Relaxed structures: Hf2TiRu

In Hf2TiRu, a fraction x of the Ru atoms was replaced by Os. Every composition used one cell of 16 atoms with 4 of these sites, and the atoms and the lattice relaxed.

Hf2TiRu (P4/mmm), relaxed in r2SCAN (VASP):
{"group": "P4/mmm", "cell": {"a": 3.213, "c": 7.075}, "sites": [["Hf", "2g", 0, 0, 0.2725], ["Ru", "1d", 0.5, 0.5, 0.5], ["Ti", "1c", 0.5, 0.5, 0]]}

Hf2TiRu (P4/mmm), relaxed in PBEsol (GPAW):
{"group": "P4/mmm", "cell": {"a": 3.193, "c": 6.987}, "sites": [["Hf", "2g", 0, 0, 0.2702], ["Ru", "1d", 0.5, 0.5, 0.5], ["Ti", "1c", 0.5, 0.5, 0]]}

Hf2TiRu (P4/mmm), relaxed in BEEF-vdW (VASP):
{"group": "P4/mmm", "cell": {"a": 3.233, "c": 7.077}, "sites": [["Hf", "2g", 0, 0, 0.2701], ["Ru", "1d", 0.5, 0.5, 0.5], ["Ti", "1c", 0.5, 0.5, 0]]}

Hf8Ti4OsRu3 (I4/mmm), unstable to distortion according to a learned potential, relaxed in PBEsol (GPAW):
{"group": "I4/mmm", "cell": {"a": 6.394, "c": 13.976}, "sites": [["Hf", "16m", 0.2498, 0.2498, 0.1151], ["Os", "2b", 0, 0, 0.5], ["Ru", "2a", 0, 0, 0], ["Ru", "4c", 0, 0.5, 0], ["Ti", "4d", 0, 0.5, 0.25], ["Ti", "4e", 0, 0, 0.251]]}

Hf8Ti4OsRu3 (I4/mmm), unstable to distortion according to a learned potential, relaxed in BEEF-vdW (VASP):
{"group": "I4/mmm", "cell": {"a": 6.47, "c": 14.156}, "sites": [["Hf", "16m", 0.2499, 0.2499, 0.115], ["Os", "2b", 0, 0, 0.5], ["Ru", "2a", 0, 0, 0], ["Ru", "4c", 0, 0.5, 0], ["Ti", "4d", 0, 0.5, 0.25], ["Ti", "4e", 0, 0, 0.2508]]}

Hf4Ti2OsRu (P4/mmm), relaxed in r2SCAN (VASP):
{"group": "P4/mmm", "cell": {"a": 4.554, "c": 7.077}, "sites": [["Hf", "4i", 0, 0.5, 0.2721], ["Os", "1b", 0, 0, 0.5], ["Ru", "1d", 0.5, 0.5, 0.5], ["Ti", "1a", 0, 0, 0], ["Ti", "1c", 0.5, 0.5, 0]]}

Hf4Ti2OsRu (P4/mmm), relaxed in PBEsol (GPAW):
{"group": "P4/mmm", "cell": {"a": 4.526, "c": 6.988}, "sites": [["Hf", "4i", 0, 0.5, 0.2696], ["Os", "1b", 0, 0, 0.5], ["Ru", "1d", 0.5, 0.5, 0.5], ["Ti", "1a", 0, 0, 0], ["Ti", "1c", 0.5, 0.5, 0]]}

Hf4Ti2OsRu (P4/mmm), relaxed in BEEF-vdW (VASP):
{"group": "P4/mmm", "cell": {"a": 4.579, "c": 7.078}, "sites": [["Hf", "4i", 0, 0.5, 0.2698], ["Os", "1b", 0, 0, 0.5], ["Ru", "1d", 0.5, 0.5, 0.5], ["Ti", "1a", 0, 0, 0], ["Ti", "1c", 0.5, 0.5, 0]]}

Hf8Ti4Os3Ru (I4/mmm), unstable to distortion according to a learned potential, relaxed in PBEsol (GPAW):
{"group": "I4/mmm", "cell": {"a": 6.406, "c": 13.979}, "sites": [["Hf", "16m", 0.2498, 0.2498, 0.1154], ["Os", "2b", 0, 0, 0.5], ["Os", "4c", 0, 0.5, 0], ["Ru", "2a", 0, 0, 0], ["Ti", "4d", 0, 0.5, 0.25], ["Ti", "4e", 0, 0, 0.2511]]}

Hf8Ti4Os3Ru (I4/mmm), unstable to distortion according to a learned potential, relaxed in BEEF-vdW (VASP):
{"group": "I4/mmm", "cell": {"a": 6.479, "c": 14.159}, "sites": [["Hf", "16m", 0.2499, 0.2499, 0.3848], ["Os", "2a", 0, 0, 0], ["Os", "4c", 0, 0.5, 0], ["Ru", "2b", 0, 0, 0.5], ["Ti", "4d", 0, 0.5, 0.25], ["Ti", "4e", 0, 0, 0.2491]]}

Hf2TiOs (P4/mmm), relaxed in r2SCAN (VASP):
{"group": "P4/mmm", "cell": {"a": 3.225, "c": 7.08}, "sites": [["Hf", "2g", 0, 0, 0.2716], ["Os", "1d", 0.5, 0.5, 0.5], ["Ti", "1c", 0.5, 0.5, 0]]}

Hf2TiOs (P4/mmm), relaxed in PBEsol (GPAW):
{"group": "P4/mmm", "cell": {"a": 3.205, "c": 6.992}, "sites": [["Hf", "2g", 0, 0, 0.2689], ["Os", "1d", 0.5, 0.5, 0.5], ["Ti", "1c", 0.5, 0.5, 0]]}

Hf2TiOs (P4/mmm), relaxed in BEEF-vdW (VASP):
{"group": "P4/mmm", "cell": {"a": 3.242, "c": 7.081}, "sites": [["Hf", "2g", 0, 0, 0.2694], ["Os", "1d", 0.5, 0.5, 0.5], ["Ti", "1c", 0.5, 0.5, 0]]}
